Crystal record: Ca2ZnCd3Ga2Al2 (C2)

Ca2ZnCd3Ga2Al2 was built from CaZn2GaAl (Imm2) by replacing 75% of the Zn by Cd in an ordered pattern.

Method
r2SCAN: meta-GGA DFT, gave the structure
PBEsol: plane-wave DFT, relaxed for itself
PET-OMat-S: machine-learned potential, relaxed for itself

Computing times, on virtual CPUs of a shared AMD EPYC server
Method | k-points | One run
r2SCAN | 6×6×6 | 3.3 min on 1 CPU
PBEsol | 6×6×6 | 1.9 min on 1 CPU
r2SCAN+D3(BJ)-ATM | 6×6×6 | 4.7 min on 4 CPUs
PET-OMat-S | n/a | under 1 s on 1 CPU
One run is the wall time to compute the 10-atom cell from scratch, at fixed geometry with those k-points, plus any analysis of its bands, orbitals and charges, which differs between methods.

The density of states is a broadened average over interpolated bands, and can be 20% or more from the value at the Fermi level itself.

Properties
Formation energy (eV/atom): r2SCAN gives −0.311, PBEsol gives −0.285, PET-OMat-S gives −0.246
Volume per atom (Å³): r2SCAN gives 21.47, PBEsol gives 20.97, PET-OMat-S gives 22.20
Bulk modulus (GPa): PBEsol gives 60, PET-OMat-S gives 50
Density of states within 0.4 eV of E_F (states/eV per atom): r2SCAN gives 0.33, PBEsol gives 0.35
Shear modulus (GPa): PBEsol gives 30, PET-OMat-S gives 25
Debye temperature from elasticity (K): PBEsol gives 284, PET-OMat-S gives 261

It has no band gap in r2SCAN.

Stability
At 0 K, r2SCAN finds no imaginary vibration at the zone centre. Its r2SCAN energy of mixing from CaZn2GaAl and CaCd2GaAl in the Imm2 structure is +6 meV/atom.

Structure
The crystal is monoclinic (C2). Its primitive cell in POSCAR format:
Ca2ZnCd3Ga2Al2
1.0
4.2327 4.3336 0
4.2574 -4.3582 0
-2.1164 -2.1668 -5.8184
Al Ca Cd Zn Ga
2 2 3 1 2
Direct
0.9993 0.7596 0.5052
0.5059 0.2404 0.5052
0.9979 0 0.9959
0.494 0.5 0.9881
0.1072 0.5 0.2143
0.5093 0.7623 0.5094
0.0001 0.2377 0.5094
0.6068 0 0.2137
0.3965 0 0.793
0.8849 0.5 0.7698